Relaxed structures: MgLiBi

Films of MgLiBi with (110) faces were cut to different thicknesses. Each has the bulk's composition, and bare surfaces. The in-plane lattice was held at the bulk's, and all atoms relaxed.

MgLiBi (F-43m), relaxed in PBE (VASP) (doubtful: the cell's symmetry or starting geometry may have kept it from a lower structure):
{"group": "F-43m", "cell": {"a": 6.557}, "sites": [["Bi", "4c", 0.25, 0.25, 0.25], ["Li", "4a", 0, 0, 0], ["Mg", "4d", 0.25, 0.25, 0.75]]}

The (110) surface of MgLiBi (F-43m), 4.6 Å film, relaxed in PBE (VASP) (doubtful: the cells may differ in a second way, such as a distortion that only some of them made, so their differences needn't come from the stated change):
6
Lattice="6.5572 0 0 0 4.6367 0 0 0 15.3184" pbc="T T F"
Bi 4.451 0 6.119
Li 2.803 2.318 6.488
Mg 5.861 2.318 7.007
Mg 2.582 0 8.312
Li 6.082 0 8.831
Bi 1.172 2.318 9.199

The (110) surface of MgLiBi (F-43m), 7.0 Å film, relaxed in PBE (VASP) (doubtful: the cells may differ in a second way, such as a distortion that only some of them made, so their differences needn't come from the stated change):
9
Lattice="6.5572 0 0 0 4.6367 0 0 0 17.6367" pbc="T T F"
Li 3.732 2.318 5.553
Bi 4.833 0 6.395
Mg 2.106 0 7.174
Li 6.055 0 8.818
Bi 1.121 2.318 8.818
Mg 4.267 2.318 8.818
Mg 2.106 0 10.463
Bi 4.833 0 11.242
Li 3.732 2.318 12.084

The (110) surface of MgLiBi (F-43m), 9.3 Å film, relaxed in PBE (VASP) (doubtful: the cells may differ in a second way, such as a distortion that only some of them made, so their differences needn't come from the stated change):
12
Lattice="6.5572 0 0 0 4.6367 0 0 0 19.9551" pbc="T T F"
Bi 4.332 0 5.97
Li 2.702 2.318 6.359
Mg 5.693 2.318 6.812
Mg 2.945 0 8.571
Li 6.091 0 8.731
Bi 1.187 2.318 8.812
Bi 4.465 0 11.143
Li 2.812 2.318 11.224
Mg 6.224 2.318 11.384
Mg 2.415 0 13.143
Li 5.981 0 13.597
Bi 1.053 2.318 13.985

The (110) surface of MgLiBi (F-43m), 11.6 Å film, relaxed in PBE (VASP) (doubtful: the cells may differ in a second way, such as a distortion that only some of them made, so their differences needn't come from the stated change):
15
Lattice="6.5572 0 0 0 4.6367 0 0 0 22.2734" pbc="T T F"
Bi 4.432 0 5.951
Li 2.822 2.318 6.468
Mg 5.852 2.318 6.745
Mg 3.098 0 8.591
Li 6.031 0 8.621
Bi 1.216 2.318 8.917
Mg 1.036 0 11.137
Bi 4.592 0 11.137
Li 3.204 2.318 11.137
Bi 1.216 2.318 13.356
Mg 3.098 0 13.683
Li 6.031 0 13.653
Mg 5.852 2.318 15.528
Li 2.822 2.318 15.805
Bi 4.432 0 16.323
